Relaxed structures: La2Pd2Sn

In La2Pd2Sn, every Pd atom was replaced by Ni, Cu or Zn. Each began in the structure of La2Pd2Sn, and the atoms and the lattice relaxed within its symmetry.

La2Pd2Sn (Immm), relaxed in PBEsol (our DFT code):
{"group": "Immm", "cell": {"a": 4.68, "b": 5.912, "c": 8.493}, "sites": [["La", "4i", 0, 0, 0.297], ["Pd", "4g", 0, 0.2708, 0], ["Sn", "2b", 0, 0.5, 0.5]]}

La2Pd2Sn (Immm), relaxed in BEEF-vdW (VASP):
{"group": "Immm", "cell": {"a": 4.77, "b": 6.144, "c": 8.613}, "sites": [["La", "4i", 0, 0, 0.2951], ["Pd", "4g", 0, 0.2753, 0], ["Sn", "2b", 0, 0.5, 0.5]]}

La2Pd2Sn (Immm), relaxed in r2SCAN+rVV10+SOC (our DFT code):
{"group": "Immm", "cell": {"a": 4.714, "b": 5.978, "c": 8.535}, "sites": [["La", "4i", 0, 0, 0.2966], ["Pd", "4g", 0, 0.2721, 0], ["Sn", "2b", 0, 0.5, 0.5]]}

La2Pd2Sn (Immm), relaxed in HSE06 (our DFT code):
{"group": "Immm", "cell": {"a": 4.734, "b": 6.031, "c": 8.554}, "sites": [["La", "4i", 0, 0, 0.296], ["Pd", "4g", 0, 0.2719, 0], ["Sn", "2b", 0, 0.5, 0.5]]}

La2Pd2Sn (Immm), relaxed in HISS+SOC (our DFT code):
{"group": "Immm", "cell": {"a": 4.74, "b": 6.032, "c": 8.557}, "sites": [["La", "4i", 0, 0, 0.2962], ["Pd", "4g", 0, 0.2708, 0], ["Sn", "2b", 0, 0.5, 0.5]]}

La2Ni2Sn (Immm), relaxed in PBEsol (our DFT code):
{"group": "Immm", "cell": {"a": 4.404, "b": 5.691, "c": 8.525}, "sites": [["La", "4i", 0, 0, 0.2961], ["Ni", "4g", 0, 0.2849, 0], ["Sn", "2b", 0, 0.5, 0.5]]}

La2Ni2Sn (Immm), relaxed in BEEF-vdW (VASP):
{"group": "Immm", "cell": {"a": 4.506, "b": 5.888, "c": 8.636}, "sites": [["La", "4i", 0, 0, 0.2952], ["Ni", "4g", 0, 0.2887, 0], ["Sn", "2b", 0, 0.5, 0.5]]}

La2Ni2Sn (Immm), relaxed in r2SCAN+rVV10+SOC (our DFT code):
{"group": "Immm", "cell": {"a": 4.434, "b": 5.731, "c": 8.617}, "sites": [["La", "4i", 0, 0, 0.2966], ["Ni", "4g", 0, 0.2862, 0], ["Sn", "2b", 0, 0.5, 0.5]]}

La2Ni2Sn (Immm), relaxed in HSE06 (our DFT code):
{"group": "Immm", "cell": {"a": 4.512, "b": 5.805, "c": 8.457}, "sites": [["La", "4i", 0, 0, 0.2957], ["Ni", "4g", 0, 0.2813, 0], ["Sn", "2b", 0, 0.5, 0.5]]}

La2Ni2Sn (Immm), relaxed in HISS+SOC (our DFT code):
{"group": "Immm", "cell": {"a": 4.519, "b": 5.807, "c": 8.426}, "sites": [["La", "4i", 0, 0, 0.2958], ["Ni", "4g", 0, 0.2782, 0], ["Sn", "2b", 0, 0.5, 0.5]]}

La2Cu2Sn (Immm), relaxed in PBEsol (our DFT code):
{"group": "Immm", "cell": {"a": 4.298, "b": 5.932, "c": 8.952}, "sites": [["Cu", "4g", 0, 0.2878, 0], ["La", "4i", 0, 0, 0.2998], ["Sn", "2b", 0, 0.5, 0.5]]}

La2Cu2Sn (Immm), relaxed in BEEF-vdW (VASP):
{"group": "Immm", "cell": {"a": 4.44, "b": 6.102, "c": 9.049}, "sites": [["Cu", "4g", 0, 0.2895, 0], ["La", "4i", 0, 0, 0.297], ["Sn", "2b", 0, 0.5, 0.5]]}

La2Cu2Sn (Immm), relaxed in r2SCAN+rVV10+SOC (our DFT code):
{"group": "Immm", "cell": {"a": 4.329, "b": 5.964, "c": 9.059}, "sites": [["Cu", "4g", 0, 0.2883, 0], ["La", "4i", 0, 0, 0.2999], ["Sn", "2b", 0, 0.5, 0.5]]}

La2Cu2Sn (Immm), relaxed in HSE06 (our DFT code):
{"group": "Immm", "cell": {"a": 4.388, "b": 6.03, "c": 9.098}, "sites": [["Cu", "4g", 0, 0.2845, 0], ["La", "4i", 0, 0, 0.3003], ["Sn", "2b", 0, 0.5, 0.5]]}

La2Cu2Sn (Immm), relaxed in HISS+SOC (our DFT code):
{"group": "Immm", "cell": {"a": 4.396, "b": 6.022, "c": 9.111}, "sites": [["Cu", "4g", 0, 0.2828, 0], ["La", "4i", 0, 0, 0.3004], ["Sn", "2b", 0, 0.5, 0.5]]}

La2Zn2Sn (Immm), relaxed in PBEsol (our DFT code):
{"group": "Immm", "cell": {"a": 4.297, "b": 6.013, "c": 9.47}, "sites": [["La", "4i", 0, 0, 0.2864], ["Sn", "2b", 0, 0.5, 0.5], ["Zn", "4g", 0, 0.29, 0]]}

La2Zn2Sn (Immm), relaxed in BEEF-vdW (VASP):
{"group": "Immm", "cell": {"a": 4.418, "b": 6.224, "c": 9.595}, "sites": [["La", "4i", 0, 0, 0.2842], ["Sn", "2b", 0, 0.5, 0.5], ["Zn", "4g", 0, 0.2918, 0]]}

La2Zn2Sn (Immm), relaxed in r2SCAN+rVV10+SOC (our DFT code):
{"group": "Immm", "cell": {"a": 4.345, "b": 6.025, "c": 9.611}, "sites": [["La", "4i", 0, 0, 0.2854], ["Sn", "2b", 0, 0.5, 0.5], ["Zn", "4g", 0, 0.2911, 0]]}

La2Zn2Sn (Immm), relaxed in HSE06 (our DFT code):
{"group": "Immm", "cell": {"a": 4.391, "b": 6.106, "c": 9.691}, "sites": [["La", "4i", 0, 0, 0.2836], ["Sn", "2b", 0, 0.5, 0.5], ["Zn", "4g", 0, 0.2908, 0]]}

La2Zn2Sn (Immm), relaxed in HISS+SOC (our DFT code):
{"group": "Immm", "cell": {"a": 4.383, "b": 6.082, "c": 9.719}, "sites": [["La", "4i", 0, 0, 0.2847], ["Sn", "2b", 0, 0.5, 0.5], ["Zn", "4g", 0, 0.2898, 0]]}

La2Ni2Sn (Immm), held on the lattice of La2Pd2Sn, relaxed in r2SCAN (our DFT code):
{"group": "Immm", "cell": {"a": 4.734, "b": 6.02, "c": 8.58}, "sites": [["La", "4i", 0, 0, 0.2919], ["Ni", "4g", 0, 0.2978, 0], ["Sn", "2b", 0, 0.5, 0.5]]}

La2Ni2Sn (Immm), held on the lattice of La2Pd2Sn, relaxed in PBEsol (our DFT code):
{"group": "Immm", "cell": {"a": 4.68, "b": 5.912, "c": 8.493}, "sites": [["La", "4i", 0, 0, 0.2921], ["Ni", "4g", 0, 0.2917, 0], ["Sn", "2b", 0, 0.5, 0.5]]}

La2Ni2Sn (Immm), held on the lattice of La2Pd2Sn, relaxed in BEEF-vdW (VASP):
{"group": "Immm", "cell": {"a": 4.771, "b": 6.144, "c": 8.614}, "sites": [["La", "4i", 0, 0, 0.2906], ["Ni", "4g", 0, 0.2974, 0], ["Sn", "2b", 0, 0.5, 0.5]]}

La2Ni2Sn (Immm), held on the lattice of La2Pd2Sn, relaxed in r2SCAN+rVV10+SOC (our DFT code):
{"group": "Immm", "cell": {"a": 4.714, "b": 5.978, "c": 8.535}, "sites": [["La", "4i", 0, 0, 0.2921], ["Ni", "4g", 0, 0.2954, 0], ["Sn", "2b", 0, 0.5, 0.5]]}

La2Ni2Sn (Immm), held on the lattice of La2Pd2Sn, relaxed in HSE06 (our DFT code):
{"group": "Immm", "cell": {"a": 4.734, "b": 6.031, "c": 8.554}, "sites": [["La", "4i", 0, 0, 0.2917], ["Ni", "4g", 0, 0.2881, 0], ["Sn", "2b", 0, 0.5, 0.5]]}

La2Ni2Sn (Immm), held on the lattice of La2Pd2Sn, relaxed in HISS+SOC (our DFT code):
{"group": "Immm", "cell": {"a": 4.74, "b": 6.033, "c": 8.555}, "sites": [["La", "4i", 0, 0, 0.2915], ["Ni", "4g", 0, 0.2842, 0], ["Sn", "2b", 0, 0.5, 0.5]]}
